Trigonal HfV2Ni9 from first principles

The starting structure is that of ZrTi2Ni9 (R-3m), with Ti replaced by V, and Zr replaced by Hf.

Method
VASP relaxed the atoms and the lattice in PBE, with PBE PAW potentials (V_pv, Ni_pv, Hf_pv), a 520 eV cutoff, Gaussian smearing of 0.1 eV and 6×6×6 k-points along the computed cell's own vectors. The spins are collinear and spin–orbit coupling is left out, so no moment has an orbital part. An atom's moment is the part within a sphere round it, so the atoms' moments needn't add up to the cell's. In a test, a search of spin orders like the one below ended with antiparallel spins for three in four known antiferromagnets, and with parallel ones for seven in eight ferromagnets.

Computing times, on virtual CPUs of a shared Intel Xeon server
Method | k-points | Work | Runs | Total CPU time
PBE (VASP) | 6×6×6 | 1 cell of 12 atoms, relaxed | 5 | 5.4 h
A total includes any relaxation, mostly from another method's geometry, and further runs for band edges, spin states, other properties or references, whose cells and meshes can differ.

The PBE formation energy is against the pure elements, each relaxed by the same method, and has no fitted corrections. In a test on known compounds, such values lay typically 0.05 eV per atom from measured enthalpies, and over 0.18 in one case of ten. It doesn't show whether the crystal is stable against other compounds.

Structure
The crystal is trigonal (R-3m). Its 12-atom cell in extended XYZ format, in Å:
12
Lattice="2.5449 4.4079 0 -2.5449 4.4079 0 0 -2.9386 6.2896" pbc="T T T"
V 0 5.877 2.161
V 0 0 4.129
Ni 1.272 2.204 0
Ni 0 4.408 0
Ni -1.272 2.204 0
Ni -1.238 2.224 4.165
Ni 1.238 2.224 4.165
Ni 0 4.368 4.165
Ni 1.238 3.653 2.125
Ni -1.238 3.653 2.125
Ni 0 1.509 2.125
Hf 0 0 0

Spin moments in μB, in the same order of atoms:
PBE: 0.46 0.46 −0.01 −0.01 −0.01 −0.01 −0.01 −0.01 −0.01 −0.01 −0.01 −0.01

Results
Net spin moment of the 12-atom cell: PBE gives 0.89 μB
Formation energy: PBE gives −0.289 eV/atom
Volume: PBE gives 11.76 Å³ per atom

In PBE the state given has parallel spins, and no gap or one of under 0.1 eV. Its spins started with sizes of 2.5 μB on V and 1.5 μB on Ni. The crystal was first relaxed from a start with parallel spins, and two other patterns of signs were then tried at that geometry. The first state is the one given. The nearest other had antiparallel spins that cancel, and lay 3 meV per atom of V above it. So small a difference leaves the true order open. The relaxation kept the symmetry of the atoms and their starting spins. Any distortions of under 0.02 Å were then averaged out.